SrNdNiO4 (Cmcm)

The starting structure is Materials Project mp-1218010.

Method
VASP relaxed the atoms and the lattice in PBE+U, with PBE PAW potentials (O, Ni_pv, Sr_sv, Nd_3), a 520 eV cutoff, Gaussian smearing of 0.05 eV, U = 6.2 eV on Ni d and 5×5×4 k-points along the computed cell's own vectors. r2SCAN was run once at that geometry, with no U, from the same starting spins. The spins are collinear and spin–orbit coupling is left out, so no moment has an orbital part. An atom's moment is the part within a sphere round it, so the atoms' moments needn't add up to the cell's. In a test, such moments on V to Ni lay typically 0.2 to 0.4 μB from measured ordered moments. In a test, a search of spin orders like the one below ended with antiparallel spins for three in four known antiferromagnets, and with parallel ones for seven in eight ferromagnets.

Computing times, on virtual CPUs of a shared server
Method | k-points | Work | Runs | Total CPU time
PBE+U (VASP) | 5×5×4 | 1 cell of 14 atoms, relaxed | 12 | 6.8 h
r2SCAN (VASP) | 5×5×4 | 1 cell of 14 atoms, fixed geometry | 1 | 32 min
A total includes any relaxation, mostly from another method's geometry, and further runs for band edges, spin states, other properties or references, whose cells and meshes can differ.

The 4f electrons of Nd are frozen in the core, as in Nd³⁺, so no computed moment includes theirs. By Hund's rules the free ion has 3.27 μB, from spin and orbit together, and a crystal's field can lower that. In a metal, r2SCAN tends to overstate moments. The PBE+U formation energy is against the pure elements, each relaxed by the same method but with no U on Ni. It includes the fitted corrections of Wang et al. (2021) that the Materials Project uses: −0.687 eV for each O and −2.541 eV for each Ni. In a test on known compounds, such values lay typically 0.05 eV per atom from measured enthalpies, and over 0.18 in one case of ten. It doesn't show whether the crystal is stable against other compounds.

Results
Property | Method and value
Net spin moment of the 14-atom cell, without the 4f electrons of Nd | PBE+U gives 2.00 μB, r2SCAN gives 1.99 μB
Formation energy | PBE+U gives −2.629 eV/atom
Volume | PBE+U gives 13.01 Å³ per atom

In PBE+U the state given has parallel spins, and no gap or one of under 0.1 eV. Its spins started with sizes of 3 μB on Ni. The crystal was first relaxed from a start with parallel spins, and two other patterns of signs were then tried at that geometry. The first state is the one given. The nearest other had antiparallel spins that cancel, and lay 12 meV per atom of Ni above it. An order that wasn't tried may lie lower. The relaxation kept the symmetry of the atoms and their starting spins. Any distortions of under 0.02 Å were then averaged out.

Structure
The crystal is orthorhombic (Cmcm). Its 14-atom cell in POSCAR format:
SrNdNiO4
1.0
2.6993 -6.2103 0
2.6993 6.2103 0
0 0 5.4312
O Ni Sr Nd
8 2 2 2
Direct
0.5746 0.4254 0.75
0.0891 0.9109 0.25
0.4254 0.5746 0.25
0.9109 0.0891 0.75
0 0.5 0
0.5 0 0.5
0 0.5 0.5
0.5 0 0
0.2503 0.7497 0.25
0.7497 0.2503 0.75
0.8943 0.1057 0.25
0.1057 0.8943 0.75
0.3847 0.6153 0.75
0.6153 0.3847 0.25

Spin moments in μB, without the 4f electrons of Nd, in the same order of atoms:
PBE+U: −0.03 −0.11 −0.03 −0.11 −0.10 −0.10 −0.10 −0.10 1.39 1.39 0.00 0.00 0.01 0.01
r2SCAN: 0.01 0.00 0.01 0.00 −0.02 −0.02 −0.02 −0.02 1.03 1.03 0.00 0.00 0.00 0.00